Crystal record: Pd3AgHg3 (C2/m)

This crystal was built from Pd3Ag4 (Immm) by replacing 75% of the Ag by Hg in an ordered pattern.

Method
The geometry is from r2SCAN (VASP, 450 eV cutoff) under symmetry constraints. Values from PBEsol (VASP), the machine-learned potential PET-MAD-S 1.6 and BEEF-vdW (VASP) follow a separate relaxation.

Computing times, on virtual CPUs of a shared AMD EPYC server
Method | k-points | One run
r2SCAN (VASP) | 7×7×7 | 4.3 min on 16 CPUs
PBEsol (VASP) | 7×7×7 | 2.9 min on 12 CPUs
BEEF-vdW (VASP) | 7×7×7 | 3.8 min on 16 CPUs
PET-MAD-S 1.6 | n/a | under 1 s on 1 CPU
One run is the wall time to compute the 14-atom cell from scratch, at fixed geometry with those k-points, plus any analysis of its bands, orbitals and charges, which differs between methods.

BEEF-vdW is a GGA with nonlocal correlation for dispersion forces, fitted with surface chemistry in mind. The density of states is a broadened average over interpolated bands, and can be 20% or more from the value at the Fermi level itself.

Properties
Formation energy (eV/atom): r2SCAN gives −0.150, PBEsol gives −0.175, PET-MAD-S 1.6 gives −0.173, BEEF-vdW gives −0.046
Volume per atom (Å³): r2SCAN gives 17.71, PBEsol gives 17.08, PET-MAD-S 1.6 gives 17.59, BEEF-vdW gives 18.88
Bulk modulus (GPa): PET-MAD-S 1.6 gives 116
Density of states within 0.4 eV of E_F (states/eV per atom): r2SCAN gives 0.27, PBEsol gives 0.28, BEEF-vdW gives 0.30

It has no band gap in r2SCAN.

Stability
At 0 K, PET-MAD-S 1.6 finds no imaginary vibration in a supercell of 56 atoms.

Structure
The crystal is monoclinic (C2/m). Its primitive cell in POSCAR format:
Pd3AgHg3
1.0
3.0377 3.7049 0
3.0253 -3.6965 0
-1.5188 -1.8525 -11.0529
Pd Hg Ag
6 6 2
Direct
0 0 0
0.5 0.5 0
0.3593 0.5 0.7187
0.8588 0 0.7175
0.1412 0 0.2825
0.6407 0.5 0.2813
0.2106 0.5 0.4211
0.7894 0.5 0.5789
0.0704 0.5 0.1407
0.573 0 0.1459
0.427 0 0.8541
0.9296 0.5 0.8593
0.7139 0 0.4278
0.2861 0 0.5722